Relaxed structures: V2In

Films of V2In with (110) faces were cut to different thicknesses. Each has the bulk's composition, and bare surfaces. The in-plane lattice was held at the bulk's, and all atoms relaxed.

V2In (I4/mmm), relaxed in TM (VASP):
{"group": "I4/mmm", "cell": {"a": 3.186, "c": 9.304}, "sites": [["In", "2a", 0, 0, 0], ["V", "4e", 0, 0, 0.3091]]}

The (110) surface of V2In (I4/mmm), 4.5 Å film, relaxed in r2SCAN (our DFT code) (doubtful):
6
Lattice="4.5038 0 0 -2.2519 4.6942 0 0 0 15.237" pbc="T T F"
In 2.252 0 5.929
V 0 1.585 6.917
V 2.252 3.109 6.917
V 2.252 1.585 8.32
V 0 3.109 8.32
In 0 0 9.308

The (110) surface of V2In (I4/mmm), 4.5 Å film, relaxed in PBEsol (our DFT code):
6
Lattice="4.4739 0 0 -2.237 4.6581 0 0 0 15.237" pbc="T T F"
In 2.237 0 5.943
V 0 1.575 6.916
V 2.237 3.084 6.916
V 2.237 1.575 8.321
V 0 3.084 8.321
In 0 0 9.294

The (110) surface of V2In (I4/mmm), 4.5 Å film, relaxed in TM (VASP):
6
Lattice="4.5053 0 0 -2.2527 4.6557 0 0 0 15.237" pbc="T T F"
In 2.253 0 5.916
V 0 1.546 6.892
V 2.253 3.11 6.892
V 2.253 1.546 8.345
V 0 3.11 8.345
In 0 0 9.32

The (110) surface of V2In (I4/mmm), 6.7 Å film, relaxed in r2SCAN (our DFT code):
9
Lattice="4.5038 0 0 -2.2519 4.6942 0 0 0 17.4739" pbc="T T F"
In 2.252 0 6.221
V 0 1.905 6.615
V 2.252 2.789 6.615
In 0 0 8.737
V 2.252 1.829 8.737
V 0 2.865 8.737
V 0 1.905 10.859
V 2.252 2.789 10.859
In 2.252 0 11.252

The (110) surface of V2In (I4/mmm), 6.7 Å film, relaxed in PBEsol (our DFT code):
9
Lattice="4.4739 0 0 -2.237 4.6581 0 0 0 17.4739" pbc="T T F"
In 2.237 0 6.228
V 0 1.895 6.628
V 2.237 2.763 6.628
In 0 0 8.737
V 2.237 1.813 8.737
V 0 2.845 8.737
V 0 1.895 10.846
V 2.237 2.763 10.846
In 2.237 0 11.246

The (110) surface of V2In (I4/mmm), 8.9 Å film, relaxed in r2SCAN (our DFT code):
12
Lattice="4.5038 0 0 -2.2519 4.6942 0 0 0 19.7109" pbc="T T F"
In 2.252 0 6.206
V 0 1.904 6.617
V 2.252 2.791 6.617
In 0 0 8.71
V 2.252 1.803 8.715
V 0 2.891 8.715
In 2.252 0 11.001
V 0 1.803 10.996
V 2.252 2.891 10.996
V 2.252 1.904 13.094
V 0 2.791 13.094
In 0 0 13.505

The (110) surface of V2In (I4/mmm), 8.9 Å film, relaxed in PBEsol (our DFT code):
12
Lattice="4.4739 0 0 -2.237 4.6581 0 0 0 19.7109" pbc="T T F"
In 2.237 0 6.23
V 0 1.891 6.636
V 2.237 2.767 6.636
In 0 0 8.717
V 2.237 1.796 8.728
V 0 2.862 8.728
In 2.237 0 10.994
V 0 1.796 10.983
V 2.237 2.862 10.983
V 2.237 1.891 13.075
V 0 2.767 13.075
In 0 0 13.481

The (110) surface of V2In (I4/mmm), 11.2 Å film, relaxed in r2SCAN (our DFT code):
15
Lattice="4.5038 0 0 -2.2519 4.6942 0 0 0 21.9479" pbc="T T F"
In 2.252 0 6.215
V 0 1.896 6.603
V 2.252 2.799 6.603
In 0 0 8.697
V 2.252 1.815 8.707
V 0 2.879 8.707
In 2.252 0 10.974
V 0 1.801 10.974
V 2.252 2.893 10.974
V 2.252 1.815 13.241
V 0 2.879 13.241
In 0 0 13.251
V 0 1.896 15.345
V 2.252 2.799 15.345
In 2.252 0 15.733

The (110) surface of V2In (I4/mmm), 11.2 Å film, relaxed in PBEsol (our DFT code):
15
Lattice="4.4739 0 0 -2.237 4.6581 0 0 0 21.9479" pbc="T T F"
In 2.237 0 6.242
V 0 1.886 6.626
V 2.237 2.772 6.626
In 0 0 8.712
V 2.237 1.807 8.728
V 0 2.851 8.728
In 2.237 0 10.974
V 0 1.793 10.974
V 2.237 2.865 10.974
In 0 0 13.236
V 2.237 1.807 13.22
V 0 2.851 13.22
V 0 1.886 15.322
V 2.237 2.772 15.322
In 2.237 0 15.706
